Relaxed structures: VTe2

In VTe2, one V atom in 9 was replaced by Zr or Pt. All runs used one cell of 27 atoms, in which the atoms and the lattice relaxed.

Zr substituting for V in VTe2 (P-3m1), 1 in 9, spin-polarized, relaxed in rVV10:
{"group": "R-3m", "cell": {"a": 11.359, "c": 19.71}, "sites": [["Te", "18h", 0.0958, 0.5479, 0.5816], ["Te", "18h", 0.1098, 0.2195, 0.2452], ["Te", "18h", 0.1109, 0.2217, 0.5819], ["V", "6c", 0, 0, 0.3354], ["V", "18f", 0, 0.3467, 0], ["Zr", "3a", 0, 0, 0]]}

Zr substituting for V in VTe2 (P-3m1), 1 in 9, spin-polarized, relaxed in r2SCAN+rVV10:
{"group": "R-3m", "cell": {"a": 11.246, "c": 19.563}, "sites": [["Te", "18h", 0.0945, 0.5473, 0.5828], ["Te", "18h", 0.1096, 0.2192, 0.2449], ["Te", "18h", 0.1108, 0.2216, 0.5825], ["V", "6c", 0, 0, 0.3351], ["V", "18f", 0, 0.3486, 0], ["Zr", "3a", 0, 0, 0]]}

Pt substituting for V in VTe2 (P-3m1), 1 in 9, spin-polarized, relaxed in rVV10:
{"group": "R-3m", "cell": {"a": 11.433, "c": 19.151}, "sites": [["Pt", "3a", 0, 0, 0], ["Te", "18h", 0.098, 0.549, 0.5914], ["Te", "18h", 0.1086, 0.2173, 0.2389], ["Te", "18h", 0.1103, 0.2206, 0.5818], ["V", "6c", 0, 0, 0.3335], ["V", "18f", 0, 0.3587, 0]]}

Pt substituting for V in VTe2 (P-3m1), 1 in 9, spin-polarized, relaxed in r2SCAN+rVV10:
{"group": "R-3m", "cell": {"a": 11.295, "c": 19.058}, "sites": [["Pt", "3a", 0, 0, 0], ["Te", "18h", 0.0997, 0.5499, 0.5931], ["Te", "18h", 0.1089, 0.2178, 0.2389], ["Te", "18h", 0.1102, 0.2203, 0.5826], ["V", "6c", 0, 0, 0.3324], ["V", "18f", 0, 0.3593, 0]]}
